Relaxed structures: InGaO3

Hydrostatic pressure was applied to InGaO3. The atoms and the lattice relaxed at each pressure.

InGaO3 (P63/mmc), relaxed in PBEsol (VASP):
{"group": "P6_3/mmc", "cell": {"a": 3.329, "c": 12.063}, "sites": [["Ga", "2c", "1/3", "2/3", 0.25], ["In", "2a", 0, 0, 0], ["O", "2b", 0, 0, 0.25], ["O", "4f", "1/3", "2/3", 0.0873]]}

InGaO3 (P63/mmc), relaxed in LDA (GPAW):
{"group": "P6_3/mmc", "cell": {"a": 3.32, "c": 11.949}, "sites": [["Ga", "2c", "1/3", "2/3", 0.25], ["In", "2a", 0, 0, 0], ["O", "2b", 0, 0, 0.25], ["O", "4f", "1/3", "2/3", 0.0856]]}

InGaO3 (P63/mmc), at 3 GPa, relaxed in PBEsol (VASP):
{"group": "P6_3/mmc", "cell": {"a": 3.312, "c": 11.996}, "sites": [["Ga", "2c", "1/3", "2/3", 0.25], ["In", "2a", 0, 0, 0], ["O", "2b", 0, 0, 0.25], ["O", "4f", "1/3", "2/3", 0.0874]]}

InGaO3 (P63/mmc), at 3 GPa, relaxed in LDA (GPAW):
{"group": "P6_3/mmc", "cell": {"a": 3.307, "c": 11.881}, "sites": [["Ga", "2c", "1/3", "2/3", 0.25], ["In", "2a", 0, 0, 0], ["O", "2b", 0, 0, 0.25], ["O", "4f", "1/3", "2/3", 0.0855]]}

InGaO3 (P63/mmc), at 6 GPa, relaxed in PBEsol (VASP):
{"group": "P6_3/mmc", "cell": {"a": 3.297, "c": 11.933}, "sites": [["Ga", "2c", "1/3", "2/3", 0.25], ["In", "2a", 0, 0, 0], ["O", "2b", 0, 0, 0.25], ["O", "4f", "1/3", "2/3", 0.0874]]}

InGaO3 (P63/mmc), at 6 GPa, relaxed in LDA (GPAW):
{"group": "P6_3/mmc", "cell": {"a": 3.293, "c": 11.827}, "sites": [["Ga", "2c", "1/3", "2/3", 0.25], ["In", "2a", 0, 0, 0], ["O", "2b", 0, 0, 0.25], ["O", "4f", "1/3", "2/3", 0.0855]]}

InGaO3 (P63/mmc), at 9 GPa, relaxed in PBEsol (VASP):
{"group": "P6_3/mmc", "cell": {"a": 3.282, "c": 11.875}, "sites": [["Ga", "2c", "1/3", "2/3", 0.25], ["In", "2a", 0, 0, 0], ["O", "2b", 0, 0, 0.25], ["O", "4f", "1/3", "2/3", 0.0875]]}

InGaO3 (P63/mmc), at 9 GPa, relaxed in LDA (GPAW):
{"group": "P6_3/mmc", "cell": {"a": 3.281, "c": 11.771}, "sites": [["Ga", "2c", "1/3", "2/3", 0.25], ["In", "2a", 0, 0, 0], ["O", "2b", 0, 0, 0.25], ["O", "4f", "1/3", "2/3", 0.0854]]}
